Crystal record: NaNi2BiF8 (I422)

The starting structure is that of NaErCu2F8 (I422), with Cu replaced by Ni, and Er replaced by Bi.

Method
VASP relaxed the atoms and the lattice in PBE+U, with PBE PAW potentials (F, Na_pv, Ni_pv, Bi), a 520 eV cutoff, Gaussian smearing of 0.05 eV, U = 6.2 eV on Ni d and 6×6×6 k-points along the computed cell's own vectors. r2SCAN was run once at that geometry, with no U, from the same starting spins. The spins are collinear and spin–orbit coupling is left out, so no moment has an orbital part. An atom's moment is the part within a sphere round it, so the atoms' moments needn't add up to the cell's. In a test, such moments on V to Ni lay typically 0.2 to 0.4 μB from measured ordered moments. In a test, a search of spin orders like the one below ended with antiparallel spins for three in four known antiferromagnets, and with parallel ones for seven in eight ferromagnets.

Computing times, on virtual CPUs of a shared Intel Xeon server
Method | k-points | Work | Runs | Total CPU time
PBE+U (VASP) | 6×6×6 | 1 cell of 12 atoms, relaxed | 5 | 2.2 h
r2SCAN (VASP) | 6×6×6 | 1 cell of 12 atoms, fixed geometry | 1 | 61 min
A total includes any relaxation, mostly from another method's geometry, and further runs for band edges, spin states, other properties or references, whose cells and meshes can differ.

A machine-learned potential finds that the relaxed structure, once disturbed, distorts and gains about 34 meV per atom or more. The PBE+U formation energy is against the pure elements, each relaxed by the same method but with no U on Ni. It includes the fitted corrections of Wang et al. (2021) that the Materials Project uses: −0.462 eV for each F and −2.541 eV for each Ni. In a test on known compounds, such values lay typically 0.05 eV per atom from measured enthalpies, and over 0.18 in one case of ten. It doesn't show whether the crystal is stable against other compounds.

Results
Property | Method and value
Net spin moment of the 12-atom cell | PBE+U gives 4.00 μB, r2SCAN gives 4.00 μB
Formation energy | PBE+U gives −2.541 eV/atom
Volume | PBE+U gives 13.19 Å³ per atom

In PBE+U the state given has parallel spins, and a gap at the computed k-points. Its spins started with sizes of 3 μB on Ni. The crystal was first relaxed from a start with parallel spins, and two other patterns of signs were then tried at that geometry. The first state is the one given. The nearest other had antiparallel spins that cancel, and lay within 1 meV per atom of Ni of it, above or below. So small a difference leaves the true order open. The relaxation kept the symmetry of the atoms and their starting spins. Any distortions of under 0.02 Å were then averaged out.

Structure
The crystal is tetragonal (I422). Its 12-atom cell in POSCAR format:
NaNi2BiF8
1.0
-2.7209 2.7209 5.3443
2.7209 -2.7209 5.3443
2.7209 2.7209 -5.3443
F Na Ni Bi
8 1 2 1
Direct
0.4319 0.3131 0.4914
0.8217 0.9405 0.5086
0.3131 0.8217 0.8812
0.1783 0.6869 0.1188
0.9405 0.4319 0.1188
0.5681 0.0595 0.8812
0.0595 0.1783 0.4914
0.6869 0.5681 0.5086
0.5 0.5 0
0.75 0.25 0.5
0.25 0.75 0.5
0 0 0

Spin moments in μB, in the same order of atoms:
PBE+U: 0.03 0.03 0.03 0.03 0.03 0.03 0.03 0.03 0.00 1.84 1.84 0.01
r2SCAN: 0.04 0.04 0.04 0.04 0.04 0.04 0.04 0.04 0.00 1.77 1.77 0.01